Relaxed structures: Al2PAs

A uniaxial stress strained Al2PAs along [0001]. Positive strain is tensile. The atoms and the rest of the lattice relaxed, so that the only stress is the imposed one.

Al2PAs (P3m1), -1% uniaxial strain along [0001], relaxed in PBEsol (VASP):
{"group": "P3m1", "cell": {"a": 3.942, "c": 6.395}, "sites": [["Al", "1a", 0, 0, 0.0072], ["Al", "1c", "2/3", "1/3", 0.4912], ["As", "1c", "2/3", "1/3", 0.8744], ["P", "1a", 0, 0, 0.3771]]}

Al2PAs (P3m1), -2% uniaxial strain along [0001], relaxed in PBEsol (VASP):
{"group": "P3m1", "cell": {"a": 3.951, "c": 6.331}, "sites": [["Al", "1a", 0, 0, 0.0062], ["Al", "1c", "2/3", "1/3", 0.4901], ["As", "1c", "2/3", "1/3", 0.8754], ["P", "1a", 0, 0, 0.3783]]}

Al2PAs (P3m1), -3% uniaxial strain along [0001], relaxed in PBEsol (VASP):
{"group": "P3m1", "cell": {"a": 3.96, "c": 6.266}, "sites": [["Al", "1a", 0, 0, 0.0052], ["Al", "1c", "2/3", "1/3", 0.4888], ["As", "1c", "2/3", "1/3", 0.8765], ["P", "1a", 0, 0, 0.3796]]}

Al2PAs (P3m1), -3% uniaxial strain along [0001], other dimensions held, relaxed in PBEsol (VASP):
{"group": "P3m1", "cell": {"a": 3.935, "c": 6.266}, "sites": [["Al", "1a", 0, 0, 0.0058], ["Al", "1c", "2/3", "1/3", 0.4892], ["As", "1c", "2/3", "1/3", 0.8758], ["P", "1a", 0, 0, 0.3792]]}
